Relaxed structures from a DFT study of Au on Ga's site in GaAs (F-43m)

They can include metastable forms and reference structures, such as a clean host or a free molecule. Learned potentials proposed many of the starting structures, and made any amorphous part.

A periodic cell (As27AuGa26), relaxed in r2SCAN:
54
Lattice="-8.502 0 8.502 0 8.502 8.502 -8.502 8.502 0" pbc="T T T"
Ga -5.67 5.657 0.013
Ga -2.783 0.03 2.79
Ga -5.657 2.814 2.841
Ga -8.486 5.649 2.846
As -7.075 7.081 4.246
As -9.892 9.923 4.24
As -4.25 4.239 4.25
Ga -5.718 0.03 5.71
Ga -2.848 2.814 5.659
Ga -11.339 5.689 5.668
Ga -5.667 5.671 5.67
Ga -0.018 5.652 5.656
Ga -8.492 8.499 5.663
As -7.088 4.247 7.087
As -9.915 7.093 7.089
As -4.238 7.082 7.076
As -12.772 9.918 7.111
As -7.075 9.919 7.079
As -9.929 12.719 7.074
Au -8.496 0.04 8.508
Ga -5.679 2.862 8.54
Ga -8.502 5.67 8.503
Ga -2.832 5.657 8.486
Ga -11.345 8.498 8.511
Ga -5.659 8.498 8.491
Ga -8.503 11.328 8.502
As -9.916 4.246 9.918
As -12.766 7.085 9.927
As -7.086 7.093 9.915
As -9.928 9.919 9.926
As -4.233 9.918 9.895
As -7.075 12.721 9.928
As -12.752 12.766 9.933
As -9.891 15.491 9.909
As -15.56 9.932 9.962
Ga -11.339 5.672 11.331
Ga -5.664 5.693 11.337
Ga -14.174 8.541 11.34
Ga -8.513 8.498 11.34
Ga -11.346 11.341 11.347
Ga -16.965 11.37 11.336
As -9.93 7.081 12.757
As -12.75 9.911 12.756
As -7.11 9.921 12.763
As -15.568 12.767 12.755
As -9.932 12.765 12.755
As -12.751 15.614 12.754
Ga -11.329 8.542 14.171
Ga -14.156 11.341 14.161
Ga -8.541 11.363 14.174
As -9.939 9.928 15.553
As -12.75 12.765 15.578
As -15.614 15.492 15.598
Ga -11.323 11.358 16.965

A periodic cell (As27AuGa26, atomic moments summing to 1.2 μB), relaxed in r2SCAN:
54
Lattice="-8.502 0 8.502 0 8.502 8.502 -8.502 8.502 0" pbc="T T T"
Ga -2.843 0.032 2.845
Ga -5.672 2.846 2.828
Ga -2.821 5.644 2.823
Ga -8.501 5.686 2.841
Ga -8.485 11.32 2.841
Ga -5.623 8.49 2.879
As -4.25 4.247 4.252
As -7.075 7.078 4.269
As -9.913 9.92 4.268
Ga -2.871 8.497 5.63
Ga -5.66 0.032 5.656
Ga -2.829 2.849 5.674
Ga -5.678 5.644 5.681
Ga -11.333 5.667 5.671
Ga -8.497 8.498 5.676
As -7.096 4.213 7.091
As -9.914 7.077 7.091
As -4.263 7.08 7.078
As -12.74 9.919 7.091
As -7.085 9.924 7.089
As -9.914 12.768 7.089
Au -8.508 0.124 8.498
Ga -8.503 5.648 8.501
Ga -14.168 5.688 8.505
Ga -2.829 5.693 8.497
Ga -11.33 8.498 8.506
Ga -5.674 8.498 8.499
Ga -14.167 11.319 8.516
Ga -8.5 11.349 8.504
As -9.911 4.213 9.91
As -12.737 7.078 9.928
As -7.091 7.077 9.912
As -9.917 9.925 9.917
As -4.261 9.92 9.913
As -12.749 12.757 9.924
As -7.086 12.769 9.919
As -15.5 9.891 10.011
As -9.933 15.584 9.952
Ga -5.673 5.67 11.33
Ga -8.506 8.498 11.328
Ga -11.335 11.34 11.336
As -9.926 7.08 12.739
As -7.091 9.921 12.739
As -9.924 12.759 12.747
As -12.751 9.932 12.754
As -15.581 12.757 12.758
As -12.753 15.578 12.753
Ga -8.504 5.692 14.17
Ga -14.17 11.34 14.172
Ga -8.531 11.321 14.157
As -10.001 9.905 15.498
As -12.757 12.758 15.584
As -15.558 15.585 15.569
Ga -11.343 11.32 16.977

A periodic cell (As27AuGa26, charge +2), relaxed in r2SCAN:
54
Lattice="-8.502 0 8.502 0 8.502 8.502 -8.502 8.502 0" pbc="T T T"
Ga -2.826 5.609 2.814
Ga -8.492 5.71 2.838
Ga -8.513 11.298 2.843
Ga -2.887 0.075 2.862
Ga -5.592 8.444 2.91
As -4.258 4.225 4.245
As -7.078 7.064 4.285
As -9.922 9.904 4.281
Ga -5.641 0.075 5.616
Ga -2.913 8.461 5.591
Ga -2.828 2.862 5.673
Ga -5.691 5.609 5.675
Ga -11.336 5.667 5.67
Ga -8.505 8.488 5.686
Ga -5.688 11.335 5.675
As -7.114 4.179 7.091
As -9.916 7.054 7.089
As -4.301 7.068 7.059
As -12.723 9.903 7.083
As -7.104 9.921 7.085
As -9.919 12.782 7.084
Au -8.509 0.119 8.496
Ga -8.513 5.63 8.494
Ga -14.169 5.71 8.521
Ga -2.852 5.716 8.462
Ga -11.317 8.488 8.5
Ga -5.705 8.49 8.485
Ga -14.166 11.297 8.483
Ga -2.861 11.302 8.49
Ga -8.513 11.358 8.492
As -9.911 4.177 9.895
As -12.716 7.063 9.927
As -7.11 7.06 9.897
As -9.92 9.921 9.9
As -4.3 9.909 9.902
As -12.757 12.742 9.92
As -7.105 12.779 9.902
As -15.483 9.811 10.03
As -9.964 15.613 9.958
Ga -5.692 5.67 11.312
Ga -8.52 8.491 11.302
Ga -11.331 11.335 11.315
Ga -5.694 11.367 11.314
As -9.945 7.069 12.708
As -12.759 9.941 12.748
As -7.104 9.91 12.707
As -9.937 12.749 12.734
As -12.764 15.549 12.743
As -15.585 12.745 12.754
Ga -8.523 11.304 14.14
Ga -8.535 5.715 14.151
As -10.027 9.827 15.475
As -15.548 15.611 15.543
As -12.768 12.746 15.572

A periodic cell (As27AuGa26, charge -2), relaxed in r2SCAN:
54
Lattice="-8.502 0 8.502 0 8.502 8.502 -8.502 8.502 0" pbc="T T T"
Ga -5.672 2.845 2.829
As -7.083 7.09 4.24
As -9.917 9.927 4.248
As -4.246 4.264 4.256
Ga -5.671 5.686 5.683
Ga -8.497 8.506 5.661
Ga -11.321 11.35 5.683
As -7.073 4.235 7.093
As -9.911 7.084 7.093
As -4.226 7.089 7.098
As -12.755 9.928 7.088
As -7.077 9.923 7.092
As -9.908 12.785 7.096
Au -8.495 0.091 8.504
Ga -8.494 5.653 8.51
Ga -11.342 8.507 8.508
Ga -5.649 8.507 8.511
Ga -8.495 11.357 8.509
Ga -14.161 11.335 8.559
Ga -11.306 14.198 8.565
As -9.912 4.235 9.93
As -12.764 7.089 9.921
As -7.076 7.084 9.929
As -9.911 9.924 9.928
As -4.231 9.925 9.933
As -12.739 12.762 9.927
As -7.082 12.785 9.922
As -9.914 15.604 9.934
As -15.547 9.957 9.959
Ga -11.321 5.686 11.333
Ga -14.178 8.549 11.328
Ga -16.948 11.331 11.343
Ga -8.551 14.196 11.321
Ga -11.321 16.962 11.338
Ga -8.493 8.507 11.357
Ga -11.339 11.342 11.359
Ga -14.157 14.16 11.35
As -9.907 7.089 12.778
As -12.745 9.905 12.761
As -7.07 9.925 12.773
As -15.581 12.76 12.765
As -9.903 12.756 12.761
As -12.742 15.581 12.763
Ga -11.317 8.548 14.19
Ga -14.149 11.341 14.166
Ga -8.538 11.328 14.183
Ga -16.942 14.197 14.198
Ga -11.331 14.154 14.175
Ga -14.166 16.962 14.184
As -9.944 9.954 15.561
As -12.746 12.757 15.602
As -15.572 15.603 15.587
Ga -11.324 11.329 16.966
Ga -14.185 14.196 16.954

A periodic cell (As27AuGa26, charge -1, atomic moments summing to 0.6 μB), relaxed in r2SCAN:
54
Lattice="-8.502 0 8.502 0 8.502 8.502 -8.502 8.502 0" pbc="T T T"
Ga -11.298 8.497 2.802
As -4.247 4.243 4.247
As -7.076 7.08 4.238
As -9.9 9.92 4.237
Ga -11.335 5.67 5.664
Ga -5.668 5.668 5.669
Ga -8.492 8.496 5.656
Ga -11.337 11.32 5.661
As -7.08 4.238 7.084
As -9.913 7.086 7.085
As -4.233 7.08 7.078
As -12.764 9.918 7.095
As -7.074 9.917 7.077
As -9.921 12.738 7.077
Au -8.496 0.06 8.5
Ga -8.498 5.658 8.499
Ga -11.344 8.497 8.504
Ga -5.653 8.495 8.493
Ga -14.171 11.345 8.543
Ga -8.499 11.332 8.498
Ga -11.325 14.164 8.509
As -9.912 4.236 9.915
As -12.762 7.081 9.92
As -7.082 7.086 9.915
As -9.922 9.917 9.922
As -4.23 9.916 9.903
As -7.076 12.74 9.921
As -12.747 12.761 9.924
As -9.901 15.525 9.913
As -15.548 9.942 9.957
Ga -11.329 5.667 11.325
Ga -14.172 8.537 11.329
Ga -8.505 8.496 11.341
Ga -16.955 11.347 11.331
Ga -11.344 11.338 11.347
Ga -5.66 11.32 11.332
Ga -14.162 14.176 11.337
Ga -8.508 14.16 11.333
As -9.92 7.079 12.759
As -12.747 9.905 12.752
As -7.092 9.918 12.76
As -15.574 12.761 12.754
As -9.919 12.759 12.752
As -12.747 15.6 12.753
Ga -11.324 8.537 14.172
Ga -14.152 11.337 14.156
Ga -8.538 11.343 14.17
Ga -16.993 14.161 14.168
Ga -14.2 17 14.197
As -9.943 9.939 15.544
As -12.747 12.758 15.582
As -15.594 15.525 15.589
Ga -11.321 11.338 16.956
Ga -14.172 14.163 16.99

A periodic cell (As27AuGa26, charge +1, atomic moments summing to 0.6 μB), relaxed in r2SCAN:
54
Lattice="-8.502 0 8.502 0 8.502 8.502 -8.502 8.502 0" pbc="T T T"
Ga -2.826 0.05 2.83
Ga -5.664 2.837 2.828
Ga -2.822 5.642 2.824
Ga -8.479 5.677 2.846
Ga -5.621 8.495 2.876
As -4.245 4.233 4.249
As -7.066 7.073 4.266
As -9.898 9.913 4.262
Ga -5.671 0.052 5.665
Ga -2.828 2.84 5.667
Ga -5.668 5.643 5.675
Ga -11.327 5.682 5.672
Ga -8.487 8.495 5.674
As -7.094 4.214 7.089
As -9.907 7.08 7.091
As -4.258 7.076 7.071
As -12.738 9.912 7.096
As -7.08 9.92 7.085
As -9.912 12.749 7.083
Au -8.504 0.091 8.494
Ga -14.158 5.681 8.52
Ga -8.498 5.655 8.498
Ga -2.829 5.687 8.477
Ga -11.326 8.495 8.508
Ga -5.67 8.496 8.491
Ga -14.165 11.332 8.507
Ga -8.496 11.342 8.502
As -9.904 4.214 9.905
As -12.733 7.074 9.93
As -7.09 7.081 9.906
As -9.915 9.919 9.916
As -4.252 9.913 9.9
As -12.748 12.755 9.925
As -7.078 12.75 9.918
As -9.916 15.551 9.942
As -15.51 9.875 9.997
Ga -5.671 5.684 11.324
Ga -8.507 8.496 11.325
Ga -16.985 11.336 11.34
Ga -11.331 11.34 11.331
As -9.928 7.076 12.735
As -7.096 9.916 12.738
As -9.928 12.759 12.745
As -12.747 9.93 12.751
As -15.569 12.756 12.754
As -12.75 15.58 12.751
Ga -11.367 8.505 14.13
Ga -8.518 5.685 14.159
Ga -14.166 11.339 14.17
Ga -8.525 11.338 14.153
As -9.982 9.892 15.505
As -12.75 12.757 15.574
As -15.564 15.55 15.574
Ga -11.337 11.334 16.978

A periodic cell (As64AuGa63, atomic moments summing to 1.3 μB), relaxed in r2SCAN:
128
Lattice="-11.336 0 11.336 0 11.336 11.336 -11.336 11.336 0" pbc="T T T"
Ga -2.835 0.015 2.835
Ga -8.505 5.675 2.832
Ga -11.334 8.523 2.837
Ga -5.659 8.495 2.835
Ga -8.453 11.34 2.886
As -4.25 4.248 4.249
As -7.084 7.084 4.253
As -9.907 9.919 4.264
As -12.748 12.754 4.258
Ga -5.669 0.019 5.667
Ga -2.831 2.839 5.671
Ga -5.669 5.666 5.668
Ga -14.169 8.507 5.67
Ga -8.501 8.495 5.679
Ga -11.331 11.334 5.672
Ga -5.669 11.338 5.668
As -7.087 4.248 7.087
As -9.92 7.074 7.091
As -4.252 7.085 7.084
As -12.75 9.919 7.089
As -7.084 9.919 7.085
As -15.583 12.756 7.09
As -9.917 12.758 7.088
As -12.75 15.594 7.087
Ga -8.504 0.016 8.5
Ga -5.667 2.839 8.506
Ga -8.515 5.647 8.513
Ga -2.832 5.677 8.505
Ga -17.003 8.508 8.504
Ga -11.336 8.496 8.505
Ga -5.676 8.497 8.502
Ga -14.167 11.336 8.506
Ga -8.502 11.336 8.501
Ga -11.334 14.177 8.504
As -9.932 4.217 9.926
As -12.752 7.079 9.921
As -7.093 7.076 9.919
As -15.584 9.919 9.922
As -9.92 9.919 9.919
As -4.259 9.923 9.907
As -18.417 12.753 9.925
As -12.752 12.759 9.921
As -7.088 12.758 9.917
As -15.586 15.594 9.922
As -9.919 15.599 9.919
As -12.752 18.436 9.919
Au -11.345 0.124 11.329
Ga -17.006 5.673 11.332
Ga -11.338 5.651 11.335
Ga -5.668 5.673 11.336
Ga -19.84 8.525 11.34
Ga -14.168 8.496 11.336
Ga -8.507 8.497 11.335
Ga -2.827 8.531 11.331
Ga -17.002 11.334 11.342
Ga -11.336 11.337 11.336
Ga -5.671 11.335 11.331
Ga -14.169 14.176 11.338
Ga -8.503 14.177 11.334
Ga -11.335 17.02 11.338
Ga -19.841 14.15 11.358
As -12.745 4.217 12.741
As -9.923 7.078 12.749
As -7.09 9.92 12.748
As -4.254 12.754 12.745
As -15.581 7.075 12.753
As -18.411 9.919 12.766
As -12.754 9.919 12.752
As -21.179 12.726 12.834
As -15.585 12.757 12.754
As -9.921 12.759 12.751
As -18.416 15.59 12.759
As -12.753 15.599 12.753
As -7.086 15.595 12.751
As -15.586 18.433 12.751
As -9.918 18.436 12.756
As -12.759 21.255 12.774
Ga -14.159 5.647 14.157
Ga -8.503 5.67 14.17
Ga -11.338 8.497 14.165
Ga -5.672 8.509 14.166
Ga -14.171 11.336 14.17
Ga -8.507 11.336 14.165
Ga -22.65 14.152 14.171
Ga -17 14.173 14.174
Ga -11.338 14.177 14.169
Ga -5.67 14.174 14.164
Ga -14.169 17.018 14.169
As -12.753 7.076 15.579
As -15.588 9.919 15.588
As -9.924 9.92 15.581
As -18.393 12.764 15.616
As -12.755 12.758 15.583
As -7.09 12.756 15.581
As -21.249 15.592 15.594
As -15.586 15.599 15.584
As -9.922 15.595 15.586
As -18.423 18.426 15.585
As -12.753 18.429 15.589
As -15.592 21.257 15.59
Ga -11.335 5.673 17.005
Ga -14.171 8.496 16.995
Ga -8.506 8.508 17
Ga -11.342 11.336 16.999
Ga -19.834 14.174 17.009
Ga -14.176 14.175 16.998
Ga -8.508 14.175 17.001
Ga -17.006 17.012 17.003
Ga -11.342 17.009 17.002
As -12.766 9.923 18.411
As -15.618 12.766 18.39
As -9.927 12.755 18.416
As -18.424 15.599 18.423
As -12.762 15.597 18.409
As -21.257 18.432 18.421
As -15.589 18.426 18.42
As -18.419 21.257 18.417
Ga -11.34 8.529 19.841
Ga -14.221 11.349 19.786
Ga -17.009 14.174 19.833
Ga -11.369 14.158 19.828
Ga -19.84 17.018 19.839
Ga -14.173 17.005 19.835
As -12.832 12.741 21.17
As -15.598 15.595 21.247
As -21.239 21.256 21.245
As -18.421 18.43 21.256
Ga -14.176 14.155 22.64

A periodic cell (As64AuGa63, charge +2), relaxed in r2SCAN:
128
Lattice="-11.336 0 11.336 0 11.336 11.336 -11.336 11.336 0" pbc="T T T"
Ga -5.669 5.677 0.008
Ga -5.683 2.854 2.833
Ga -2.824 5.642 2.826
Ga -8.506 5.69 2.83
Ga -5.646 8.483 2.844
Ga -11.317 8.552 2.841
Ga -11.33 14.138 2.841
Ga -2.864 0.049 2.864
Ga -8.418 11.322 2.917
As -4.248 4.241 4.251
As -7.08 7.078 4.256
As -9.898 9.92 4.286
As -12.748 12.75 4.28
Ga -2.84 8.485 5.649
Ga -5.668 0.043 5.667
Ga -8.504 2.855 5.652
Ga -2.832 2.854 5.684
Ga -11.33 5.677 5.666
Ga -5.667 5.663 5.669
Ga -0.008 5.676 5.671
Ga -14.165 8.516 5.677
Ga -8.491 8.483 5.69
Ga -11.326 11.335 5.694
Ga -5.666 11.32 5.669
Ga -8.496 14.173 5.682
As -7.085 4.241 7.087
As -9.92 7.068 7.098
As -4.253 7.079 7.083
As -12.748 9.914 7.099
As -7.088 9.914 7.091
As -15.575 12.753 7.096
As -9.914 12.762 7.097
As -12.748 15.599 7.097
Ga -2.914 11.334 8.421
Ga -8.473 0.049 8.47
Ga -5.651 2.853 8.502
Ga -8.511 5.642 8.51
Ga -14.169 5.667 8.504
Ga -2.828 5.691 8.506
Ga -16.994 8.516 8.507
Ga -11.332 8.495 8.511
Ga -5.686 8.485 8.494
Ga -14.159 11.339 8.513
Ga -8.505 11.335 8.507
Ga -11.333 14.183 8.51
Ga -5.68 14.174 8.499
As -9.935 4.205 9.932
As -12.75 7.071 9.921
As -7.099 7.069 9.922
As -15.573 9.914 9.924
As -9.922 9.916 9.922
As -4.281 9.926 9.899
As -18.392 12.748 9.923
As -12.748 12.761 9.923
As -7.096 12.762 9.915
As -15.575 15.598 9.923
As -9.918 15.605 9.919
As -12.745 18.45 9.925
Au -11.338 0.114 11.334
Ga -11.336 5.655 11.336
Ga -5.665 5.676 11.325
Ga -14.16 8.494 11.34
Ga -8.512 8.496 11.333
Ga -2.831 8.56 11.313
Ga -16.978 11.335 11.345
Ga -11.335 11.341 11.336
Ga -5.692 11.337 11.328
Ga -19.834 14.136 11.338
Ga -2.842 14.141 11.325
Ga -14.161 14.182 11.338
Ga -8.508 14.183 11.335
Ga -11.334 17.026 11.338
Ga -19.835 8.553 11.357
As -12.738 4.205 12.739
As -9.922 7.071 12.749
As -12.749 9.916 12.75
As -7.099 9.916 12.747
As -9.923 12.763 12.749
As -4.276 12.752 12.748
As -7.094 15.6 12.749
As -9.923 18.45 12.75
As -15.572 7.068 12.752
As -18.386 9.92 12.773
As -21.162 12.674 12.85
As -15.574 12.761 12.757
As -18.417 15.576 12.764
As -12.752 15.605 12.753
As -15.582 18.443 12.753
As -12.778 21.295 12.793
Ga -8.505 5.668 14.166
Ga -11.338 8.496 14.16
Ga -5.679 8.518 14.163
Ga -14.164 11.335 14.166
Ga -8.513 11.341 14.159
Ga -16.989 14.172 14.174
Ga -11.337 14.184 14.163
Ga -14.163 17.029 14.163
As -12.749 7.069 15.574
As -15.58 9.914 15.583
As -9.924 9.916 15.573
As -18.377 12.767 15.63
As -12.757 12.763 15.576
As -7.096 12.754 15.576
As -21.243 15.578 15.593
As -15.583 15.607 15.583
As -9.922 15.6 15.577
As -18.425 18.422 15.583
As -12.752 18.439 15.585
As -15.6 21.249 15.599
Ga -8.508 8.518 16.993
Ga -11.343 11.338 16.979
Ga -14.174 14.175 16.991
Ga -17.005 17.021 17.003
As -12.772 9.925 18.39
As -15.63 12.769 18.377
As -9.924 12.752 18.395
As -18.423 15.606 18.425
As -12.762 15.583 18.412
As -21.254 18.441 18.426
As -15.584 18.421 18.423
As -18.408 21.249 18.409
Ga -11.355 8.559 19.837
Ga -11.35 14.144 19.826
Ga -19.843 17.029 19.845
As -12.841 12.686 21.163
As -15.593 15.58 21.246
As -21.217 21.295 21.227
As -18.422 18.44 21.255

A periodic cell (As64AuGa63, charge -1, atomic moments summing to 0.6 μB), relaxed in r2SCAN:
128
Lattice="-11.336 0 11.336 0 11.336 11.336 -11.336 11.336 0" pbc="T T T"
As -4.248 4.248 4.247
As -9.916 9.921 4.236
As -12.737 12.758 4.232
As -7.086 7.084 4.25
Ga -5.669 0.001 5.668
Ga -5.669 5.666 5.667
Ga -14.169 8.504 5.664
Ga -8.508 8.51 5.662
Ga -11.331 11.334 5.652
Ga -14.162 14.16 5.656
As -7.089 4.249 7.087
As -9.919 7.083 7.082
As -4.252 7.084 7.085
As -12.751 9.924 7.081
As -7.079 9.92 7.078
As -15.59 12.754 7.084
As -9.918 12.753 7.079
As -12.752 15.585 7.076
Ga -14.175 5.676 8.497
Ga -8.512 5.662 8.511
Ga -17.01 8.505 8.504
Ga -11.337 8.501 8.498
Ga -5.662 8.51 8.507
Ga -14.173 11.334 8.501
Ga -8.496 11.337 8.496
Ga -17.019 14.16 8.512
Ga -11.333 14.171 8.497
Ga -14.173 16.995 8.5
Ga -11.327 19.828 8.501
As -9.923 4.24 9.922
As -12.751 7.088 9.921
As -7.082 7.084 9.918
As -15.593 9.924 9.922
As -9.917 9.92 9.917
As -4.233 9.921 9.914
As -18.445 12.756 9.936
As -12.754 12.755 9.918
As -7.079 12.753 9.917
As -15.597 15.585 9.921
As -9.918 15.589 9.918
As -12.761 18.412 9.911
Au -11.336 0.06 11.337
Ga -11.336 5.658 11.336
Ga -14.175 8.501 11.335
Ga -8.499 8.501 11.336
Ga -17.023 11.334 11.342
Ga -11.337 11.336 11.336
Ga -5.65 11.334 11.33
Ga -14.176 14.171 11.339
Ga -8.497 14.171 11.332
Ga -17.003 17.008 11.345
Ga -11.337 17.011 11.335
Ga -14.164 19.831 11.346
Ga -8.51 19.831 11.324
Ga -19.847 14.183 11.383
As -12.749 4.239 12.749
As -7.081 9.924 12.749
As -4.228 12.756 12.736
As -12.736 21.196 12.743
As -15.592 7.084 12.753
As -9.921 7.088 12.751
As -18.441 9.922 12.757
As -12.756 9.92 12.755
As -21.225 12.784 12.793
As -15.594 12.753 12.755
As -9.919 12.755 12.753
As -18.41 15.607 12.761
As -12.755 15.589 12.754
As -7.077 15.585 12.751
As -15.594 18.417 12.754
As -9.914 18.413 12.76
Ga -14.126 22.664 14.129
Ga -14.162 5.662 14.159
Ga -8.497 5.678 14.175
Ga -17.013 8.511 14.163
Ga -11.336 8.501 14.173
Ga -5.663 8.506 14.168
Ga -14.177 11.337 14.176
Ga -8.501 11.334 14.17
Ga -19.842 11.379 14.171
Ga -22.627 14.187 14.169
Ga -17.01 14.175 14.177
Ga -11.341 14.171 14.175
Ga -5.655 14.16 14.159
Ga -14.174 17.008 14.174
Ga -8.502 16.995 14.17
Ga -11.347 19.828 14.17
As -12.755 7.083 15.589
As -15.595 9.92 15.592
As -9.923 9.924 15.59
As -18.41 12.755 15.599
As -12.756 12.753 15.593
As -7.084 12.754 15.587
As -21.248 15.609 15.601
As -15.588 15.589 15.588
As -9.922 15.586 15.595
As -18.417 18.433 15.59
As -12.755 18.415 15.596
As -15.575 21.263 15.576
Ga -14.167 8.509 17.007
Ga -8.504 8.505 17.008
Ga -11.343 11.334 17.02
Ga -17.005 11.355 17.004
Ga -19.831 14.175 16.999
Ga -14.177 14.175 17.01
Ga -8.512 14.161 17.015
Ga -22.664 17.008 17.005
Ga -17.004 17.008 17.005
Ga -11.346 17.008 17.002
As -12.759 9.919 18.435
As -15.599 12.754 18.409
As -9.936 12.758 18.439
As -18.42 15.589 18.421
As -12.76 15.608 18.408
As -21.254 18.415 18.412
As -15.59 18.432 18.42
As -18.433 21.264 18.433
Ga -14.168 11.378 19.836
Ga -16.997 14.174 19.832
Ga -11.382 14.185 19.839
Ga -19.835 17.008 19.834
Ga -19.883 22.664 19.879
As -12.784 12.782 21.215
As -15.598 15.606 21.249
As -18.415 18.417 21.255
As -21.274 21.196 21.265
Ga -14.161 14.18 22.624
Ga -17.006 17.007 22.662

A periodic cell (As64AuGa63, charge +1, atomic moments summing to 0.6 μB), relaxed in r2SCAN:
128
Lattice="-11.336 0 11.336 0 11.336 11.336 -11.336 11.336 0" pbc="T T T"
Ga -5.671 5.674 0.002
Ga -8.5 8.519 0.017
Ga -2.82 0.035 2.822
Ga -5.668 2.838 2.829
Ga -8.499 5.667 2.836
Ga -2.827 5.653 2.826
Ga -11.319 8.514 2.844
Ga -5.659 8.493 2.839
As -4.248 4.241 4.248
As -7.082 7.077 4.254
As -9.902 9.917 4.267
As -12.737 12.753 4.259
Ga -5.669 0.026 5.667
Ga -8.506 2.839 5.664
Ga -2.831 2.839 5.67
Ga -11.335 5.674 5.665
Ga -5.668 5.662 5.667
Ga -0.006 5.674 5.669
Ga -14.165 8.515 5.67
Ga -8.495 8.492 5.679
Ga -2.839 8.494 5.658
Ga -11.325 11.332 5.677
Ga -5.668 11.335 5.668
As -7.087 4.242 7.087
As -9.92 7.074 7.091
As -4.253 7.078 7.082
As -12.748 9.919 7.09
As -7.083 9.915 7.085
As -15.582 12.75 7.09
As -9.914 12.757 7.089
As -12.75 15.587 7.086
Ga -8.519 0.037 8.51
Ga -5.667 2.838 8.505
Ga -14.174 5.679 8.498
Ga -8.51 5.653 8.508
Ga -2.836 5.669 8.499
Ga -17.004 8.516 8.508
Ga -11.333 8.499 8.505
Ga -5.674 8.495 8.498
Ga -14.165 11.336 8.508
Ga -8.5 11.335 8.501
Ga -11.333 14.175 8.504
As -9.932 4.224 9.926
As -12.752 7.083 9.92
As -7.092 7.076 9.919
As -15.583 9.919 9.924
As -9.92 9.919 9.919
As -4.259 9.924 9.903
As -18.417 12.751 9.933
As -12.752 12.757 9.92
As -7.088 12.757 9.914
As -15.587 15.587 9.921
As -9.916 15.595 9.917
As -12.753 18.421 9.917
Au -11.346 0.095 11.328
Ga -11.337 5.664 11.335
Ga -5.667 5.674 11.329
Ga -14.167 8.499 11.338
Ga -8.506 8.501 11.332
Ga -2.828 8.527 11.318
Ga -16.998 11.333 11.346
Ga -11.336 11.338 11.335
Ga -5.675 11.335 11.325
Ga -14.168 14.174 11.338
Ga -8.503 14.175 11.333
Ga -11.334 17.012 11.337
Ga -19.843 14.162 11.353
As -12.744 4.224 12.741
As -9.922 7.083 12.749
As -7.09 9.92 12.746
As -4.253 12.753 12.736
As -15.581 7.075 12.752
As -18.409 9.919 12.769
As -12.753 9.919 12.751
As -21.191 12.72 12.825
As -15.585 12.757 12.756
As -9.921 12.758 12.75
As -18.417 15.59 12.761
As -12.756 15.595 12.755
As -7.084 15.587 12.75
As -15.588 18.43 12.752
As -9.915 18.42 12.758
As -12.747 21.231 12.77
Ga -8.502 5.678 14.169
Ga -11.339 8.5 14.164
Ga -5.671 8.516 14.161
Ga -19.792 11.345 14.22
Ga -14.172 11.335 14.17
Ga -8.509 11.337 14.162
Ga -22.652 14.167 14.173
Ga -17 14.174 14.174
Ga -11.339 14.176 14.168
Ga -14.169 17.018 14.167
As -12.752 7.076 15.579
As -15.588 9.916 15.587
As -9.925 9.92 15.579
As -18.392 12.762 15.616
As -12.758 12.758 15.582
As -7.09 12.75 15.579
As -21.245 15.594 15.595
As -15.588 15.6 15.585
As -9.922 15.588 15.586
As -18.422 18.432 15.585
As -12.755 18.425 15.591
As -15.582 21.257 15.581
Ga -8.51 8.516 16.999
Ga -11.346 11.335 16.994
Ga -19.832 14.174 17.009
Ga -14.177 14.176 16.997
Ga -17.006 17.02 17.002
As -12.769 9.922 18.408
As -15.617 12.764 18.389
As -9.937 12.756 18.413
As -18.421 15.6 18.421
As -12.766 15.6 18.406
As -21.255 18.428 18.418
As -15.59 18.432 18.419
As -18.428 21.258 18.425
Ga -11.353 8.523 19.834
Ga -14.215 11.356 19.788
Ga -17.009 14.175 19.832
Ga -11.368 14.175 19.825
Ga -19.84 17.018 19.839
As -12.818 12.737 21.179
As -15.597 15.596 21.243
As -18.419 18.427 21.254
As -21.247 21.232 21.251
Ga -14.173 14.169 22.642
